Relaxed structures: GaAl3

In GaAl3, one Al atom in 24 (next to 8 Al and 4 Ga) was replaced by Si, Ge or Hg. All runs used one cell of 32 atoms, in which the atoms and the lattice relaxed.

GaAl3 (Cmmm), relaxed in PBEsol (VASP):
{"group": "Cmmm", "cell": {"a": 5.645, "b": 8.101, "c": 2.867}, "sites": [["Al", "2b", 0, 0.5, 0], ["Al", "4f", 0.25, 0.25, 0.5], ["Ga", "2a", 0, 0, 0]]}

Si substituting for Al (next to 8 Al and 4 Ga) in GaAl3 (Cmmm), 1 in 24, relaxed in PBEsol (VASP):
{"group": "C2/m", "cell": {"a": 11.281, "b": 11.314, "c": 9.781, "beta": 123.14}, "sites": [["Al", "2a", 0, 0, 0], ["Al", "2b", 0, 0.5, 0], ["Al", "2c", 0, 0, 0.5], ["Al", "4e", 0.25, 0.25, 0], ["Al", "4f", 0.25, 0.25, 0.5], ["Al", "4g", 0, 0.2509, 0], ["Al", "4h", 0, 0.2525, 0.5], ["Al", "4i", 0.248, 0.5, 0.5026], ["Al", "4i", 0.2495, 0, 0.9996], ["Al", "8j", 0.0014, 0.1251, 0.7506], ["Al", "8j", 0.0018, 0.3757, 0.7495], ["Ga", "8j", 0.2467, 0.1252, 0.2467], ["Ga", "8j", 0.2499, 0.1244, 0.7484], ["Si", "2d", 0, 0.5, 0.5]]}

Ge substituting for Al (next to 8 Al and 4 Ga) in GaAl3 (Cmmm), 1 in 24, relaxed in PBEsol (VASP):
{"group": "C2/m", "cell": {"a": 11.323, "b": 11.36, "c": 9.808, "beta": 123.37}, "sites": [["Al", "2a", 0, 0, 0], ["Al", "2b", 0, 0.5, 0], ["Al", "2c", 0, 0, 0.5], ["Al", "4e", 0.25, 0.25, 0], ["Al", "4f", 0.25, 0.25, 0.5], ["Al", "4g", 0, 0.2508, 0], ["Al", "4h", 0, 0.2494, 0.5], ["Al", "4i", 0.2489, 0, 0.4977], ["Al", "4i", 0.2499, 0.5, 0.9994], ["Al", "8j", 0.0016, 0.3744, 0.7517], ["Al", "8j", 0.002, 0.1248, 0.7511], ["Ga", "8j", 0.2447, 0.1265, 0.2451], ["Ga", "8j", 0.2498, 0.3757, 0.2508], ["Ge", "2d", 0, 0.5, 0.5]]}

Hg substituting for Al (next to 8 Al and 4 Ga) in GaAl3 (Cmmm), 1 in 24, relaxed in PBEsol (VASP):
{"group": "C2/m", "cell": {"a": 11.362, "b": 11.468, "c": 9.921, "beta": 124.6}, "sites": [["Al", "2a", 0, 0, 0], ["Al", "2b", 0, 0.5, 0], ["Al", "2c", 0, 0, 0.5], ["Al", "4e", 0.25, 0.25, 0], ["Al", "4f", 0.25, 0.25, 0.5], ["Al", "4g", 0, 0.2511, 0], ["Al", "4h", 0, 0.2468, 0.5], ["Al", "4i", 0.2466, 0, 0.4982], ["Al", "4i", 0.2492, 0.5, 0.9972], ["Al", "8j", 0.0004, 0.3732, 0.7525], ["Al", "8j", 0.0018, 0.1247, 0.7512], ["Ga", "8j", 0.243, 0.1287, 0.2442], ["Ga", "8j", 0.2493, 0.3763, 0.249], ["Hg", "2d", 0, 0.5, 0.5]]}
